Relaxed structures: SbInS2Te

In SbInS2Te, every Sb atom was replaced by Sc, As or Bi. Each began in the structure of SbInS2Te, and the atoms and the lattice relaxed within its symmetry.

AsInS2Te (Imm2), held on the lattice of SbInS2Te, relaxed in PBE:
{"group": "Imm2", "cell": {"a": 7.808, "b": 9.077, "c": 9.729}, "sites": [["As", "4d", 0, 0.2112, 0.8477], ["In", "4c", 0.2249, 0.5, 0.6039], ["S", "4c", 0.2336, 0, 0.8451], ["S", "4d", 0, 0.2816, 0.6159], ["Te", "2a", 0, 0, 0.2827], ["Te", "2b", 0, 0.5, 0.9589]]}
